Cd3Ag3AsP2 (P-6)

Cd3Ag3AsP2 was derived from CaAgAs (P-62m) by replacing 66.7% of the As by P in an ordered pattern, then replacing Ca by Cd.

Method
PBEsol: plane-wave DFT (VASP), gave the structure
PET-OMAD-S: machine-learned potential, relaxed for itself

Computing times, on virtual CPUs of a shared server
Method | k-points | One run
PBEsol (VASP) | 5×5×7 | 2 min on 1 CPU
PET-OMAD-S | n/a | under 1 s on 1 CPU
One run is the wall time to compute the 9-atom cell from scratch, at fixed geometry with those k-points, plus any analysis of its bands, orbitals and charges, which differs between methods.

A machine-learned potential finds that this structure, once disturbed, distorts and gains at least 34 meV per atom. The density of states is a broadened average over interpolated bands, and can be 20% or more from the value at the Fermi level itself. The formation energy's elemental references include orthorhombic P.

Structure
{"space_group": "P-6 (No. 174)", "abc_angstrom": [6.969, 6.969, 3.98], "angles": [90, 90, 120], "sites": [["Cd", "3k", 0.0065, 0.6041, 0.5], ["P", "1b", 0, 0, 0.5], ["P", "1c", 0.3333, 0.6667, 0], ["As", "1e", 0.6667, 0.3333, 0], ["Ag", "3j", 0.0143, 0.2602, 0]]}

Properties
Property | Method and value
Formation energy (eV/atom) | PBEsol gives 0.108, PET-OMAD-S gives 0.104
Volume per atom (Å³) | PBEsol gives 18.60, PET-OMAD-S gives 18.58
Density of states at E_F (states/eV per atom) | PBEsol gives 0.32

It has no band gap in PBEsol.

Stability
At 0 K, PET-OMAD-S finds it unstable, with imaginary vibration at the zone centre (down to 80i cm⁻¹). In PBEsol it is unstable against its elements.